Relaxed structures: InGaS2

In a sheet of InGaS2, every S atom was replaced by Se or Te. Each began in the structure of InGaS2, and the atoms and the in-plane lattice relaxed within its symmetry.

A sheet of InGaSe2, held on the lattice of InGaS2, relaxed in PBEsol (GPAW):
4
Lattice="3.7011 0 0 -1.8506 3.2053 0 0 0 17.9325" pbc="T T F"
Se 0 2.137 6.346
In 1.851 1.068 7.789
Ga 1.851 1.068 10.384
Se 0 2.137 11.597
